Computed properties of CuAgS2C2O6F6 (R3)

CuAgS2C2O6F6 was modelled from AgSCO3F3 (R-3) by replacing 50% of the Ag by Cu in an ordered pattern.

Method
We optimised the atoms and lattice with plane-wave r2SCAN+D3(BJ) in our DFT code, keeping the symmetry. For comparison we relaxed it with the hybrid HSE06+D3(BJ) (our DFT code).

Computing times, on virtual CPUs of a shared AMD EPYC server
Method | k-points | One run
r2SCAN+D3(BJ) (our DFT code) | 4×4×4 | 49 s on 1 CPU
r2SCAN+rVV10 (VASP) | 4×4×4 | not given
RS-DDH (VASP) | 3×3×3 | not given
HSE06+D3(BJ) (our DFT code) | 3×3×3 | 45 s on 2 CPUs
One run is the wall time to compute the 18-atom cell from scratch, at fixed geometry with those k-points, plus any analysis of its bands, orbitals and charges, which differs between methods. One run of RS-DDH (VASP) leaves out the run for its permittivity. Semilocal runs correct the energies, forces and stresses of HSE06+D3(BJ) (our DFT code) for a coarse k-mesh, and a single run's time leaves them out.

A machine-learned potential finds that this structure, once disturbed, distorts and gains at least 14 meV per atom. The formation energy's elemental references include diamond-cubic C and the S8 molecule. HSE06+D3(BJ) (our DFT code): In tests on layered crystals, this functional made a layer's own lattice about 1% too small, and put the layers about 3% too close. The HSE06+D3(BJ) k-mesh is coarse, which can put its gap about 0.05 eV off.

Structure
The crystal is trigonal (R3). Its primitive cell in fractional coordinates:
a, b, c = 5.054, 5.054, 11.174 Å; α, β, γ = 103.07°, 90°, 60°
C 0.6144 0.7713 0.1569
C 0.3857 0.2287 0.843
O 0.2483 0.1663 0.3625
O 0.7095 0.7925 0.6375
O 0.5854 0.6108 0.3625
O 0.4981 0.347 0.6375
O 0.8039 0.9478 0.3625
O 0.1549 0.1356 0.6375
F 0.1475 0.5221 0.884
F 0.879 0.4992 0.1159
F 0.3304 0.0315 0.884
F 0.6218 0.9949 0.1159
F 0.6382 0.2143 0.884
F 0.3833 0.7377 0.1159
S 0.5572 0.8857 0.3285
S 0.4428 0.1143 0.6715
Cu 0.8337 0.3326 0.4989
Ag 0.1662 0.6676 0.5015

Stability
At 0 K, r2SCAN+D3(BJ) finds a vibration that is very soft or unstable.

Properties
Method | Band gap (eV) | Formation energy (eV/atom) | Volume per atom (Å³) | Harmonic-mean electron mass (m_e)
r2SCAN+D3(BJ) | 2.10 | −1.330 | 13.25 | 1.073
HSE06+D3(BJ) | 3.91 | −1.297 | 13.82 | 1.093

In r2SCAN+D3(BJ) the gap is indirect; the valence edge is mainly Cu d. The hybrid RS-DDH in the program VASP disagrees on the band gap, giving 6.11 eV.